Orthorhombic NbVAl from first principles

The starting structure is a calculated one from the Alexandria database (agm005663542).

How was it computed?
r2SCAN: meta-GGA DFT (our DFT code), gave the structure
PBEsol: plane-wave DFT (our DFT code), relaxed for itself

Computing times, on virtual CPUs of a shared AMD EPYC server
Method | k-points | One run
r2SCAN (our DFT code) | 10×10×10 | 68 s on 1 CPU
PBEsol (our DFT code) | 10×10×10 | 33 s on 1 CPU
MS-PBEl (VASP) | 10×10×10 | not given
r2SCAN+rVV10 (VASP) | 10×10×10 | not given
HSE06 (our DFT code) | 8×8×8 | 61 s on 6 CPUs
PBEsol+DMFT (w2dynamics) | 8×8×8 | not given
One run is the wall time to compute the 6-atom cell from scratch, at fixed geometry with those k-points, plus any analysis of its bands, orbitals and charges, which differs between methods. DMFT's k-points and times are for primitive cells, which can have fewer atoms, and one run covers its bands and all the iterations of its loop.

The plasma energy is the unscreened one, from the bands' slopes on the Fermi surface, which was sampled on a fine grid of its own, and not on the k-mesh. It is not the plasmon's energy, which is shifted by transitions between bands. Among metals that have been measured, Drude fits to optical data mostly come within 10% of such values for simple and noble metals. They are up to about 40% lower for transition metals and their compounds, and lower still for strongly correlated ones. The mean over directions is a root mean square. The resistivity is only the part that phonons cause in a perfect, ordered crystal, by the Boltzmann equation with harmonic phonons and no thermal expansion. In tests, half of 74 compounds measured 1.1 to 2 times r2SCAN's value, or 1.2 to 2.1 times PBEsol's, in part from their defects. A quarter measured more, carbides often several times as much, and a few about a third less than was computed. With a mean free path under about 3 nm a real metal's resistivity begins to saturate. That is left out, and may be why PBEsol puts titanium's and vanadium's about 25% high. Vanadium's is 60% high in r2SCAN, which makes its coupling too strong. The mean over directions is the inverse of the mean conductivity, and is near a polycrystal's value.

Where are the atoms?
The crystal is orthorhombic (Imma). Its primitive cell in JSON:
{"lattice_angstrom": [[-2.4544, 2.5778, 3.689], [2.4544, -2.5778, 3.689], [2.4544, 2.5778, -3.689]], "species": ["Al", "Al", "V", "V", "Nb", "Nb"], "fractional": [[0.5, 0.0, 0.5], [0.0, 0.0, 0.0], [0.0, 0.5, 0.0], [0.0, 0.0, 0.5], [0.3786, 0.6286, 0.75], [0.6214, 0.3714, 0.25]]}

What does the calculation predict?
Formation energy (eV/atom): r2SCAN gives −0.250, PBEsol gives −0.192
Volume per atom (Å³): r2SCAN gives 15.56, PBEsol gives 15.24
Resistivity from phonons at 300 K (mean over directions), in μΩ cm: r2SCAN gives 53.9, PBEsol gives 62.1
Drude plasma energy (mean over directions), in eV: r2SCAN gives 3.83, PBEsol gives 3.94

It has no band gap in r2SCAN, and the states at the Fermi level are mainly V d and Nb d. It has none in HSE06 either. Dynamical mean-field theory (PBEsol+DMFT in w2dynamics; U = 3 eV and J = 0.48 eV on Nb d; U = 4.9 eV and J = 0.64 eV on V d) describes the paramagnet at 600 K. Such results depend on U and J. The paramagnet is a Fermi liquid. It has a mass enhancement of 1.2 and no large unscreened d moment.

What is known of its stability?
At 0 K, r2SCAN finds no imaginary vibration in a supercell of 384 atoms.